Relaxed structures: B2CSe

One point defect at a time was put into B2CSe: B vacancy (3-fold site); B-on-C antisite; Se vacancy. The perfect cell has 28 atoms. Its lattice was held, and the atoms relaxed.

B2CSe (R3m), relaxed in PBE (GPAW):
{"group": "R3m", "cell": {"a": 2.965, "c": 19.856}, "sites": [["B", "3a", 0, 0, 0.5329], ["B", "3a", 0, 0, 0.9552], ["C", "3a", 0, 0, 0.615], ["Se", "3a", 0, 0, 0.1469]]}

A neutral B vacancy (3-fold site) in B2CSe (R3m), 28-atom cell, spin-polarized, relaxed in PBE (GPAW):
{"group": "R3", "cell": {"a": 7.844, "c": 19.856}, "sites": [["B", "3a", 0, 0, 0.53], ["B", "9b", 0.0468, 0.8089, 0.2008], ["B", "9b", 0.0471, 0.8134, 0.6218], ["B", "9b", 0.1372, 0.4364, 0.9563], ["B", "9b", 0.1408, 0.4253, 0.536], ["C", "3a", 0, 0, 0.6118], ["C", "9b", 0.0413, 0.8051, 0.2823], ["C", "9b", 0.1027, 0.3783, 0.6117], ["Se", "3a", 0, 0, 0.1478], ["Se", "9b", 0.0475, 0.8113, 0.8165], ["Se", "9b", 0.1453, 0.4267, 0.144]]}

A neutral B-on-C antisite in B2CSe (R3m), 28-atom cell, spin-polarized, relaxed in PBE (GPAW):
{"group": "R3", "cell": {"a": 7.844, "c": 19.856}, "sites": [["B", "3a", 0, 0, 0.1088], ["B", "3a", 0, 0, 0.1942], ["B", "3a", 0, 0, 0.5255], ["B", "9b", 0.0463, 0.8092, 0.771], ["B", "9b", 0.0502, 0.8028, 0.1947], ["B", "9b", 0.143, 0.4302, 0.5258], ["B", "9b", 0.1433, 0.4291, 0.1043], ["C", "9b", 0.0433, 0.8094, 0.8521], ["C", "9b", 0.1443, 0.4324, 0.1854], ["Se", "3a", 0, 0, 0.7162], ["Se", "9b", 0.0477, 0.8093, 0.3834], ["Se", "9b", 0.1441, 0.4297, 0.7185]]}

A neutral Se vacancy in B2CSe (R3m), 28-atom cell, relaxed in PBE (GPAW):
{"group": "R3", "cell": {"a": 7.844, "c": 19.856}, "sites": [["B", "3a", 0, 0, 0.0964], ["B", "3a", 0, 0, 0.6747], ["B", "9b", 0.0368, 0.8438, 0.3451], ["B", "9b", 0.0461, 0.8071, 0.7632], ["B", "9b", 0.1432, 0.4295, 0.0988], ["B", "9b", 0.1499, 0.4222, 0.6746], ["C", "3a", 0, 0, 0.7558], ["C", "9b", 0.0463, 0.8115, 0.4255], ["C", "9b", 0.1449, 0.4277, 0.7565], ["Se", "9b", 0.0648, 0.8104, 0.9563], ["Se", "9b", 0.1425, 0.4121, 0.2897]]}
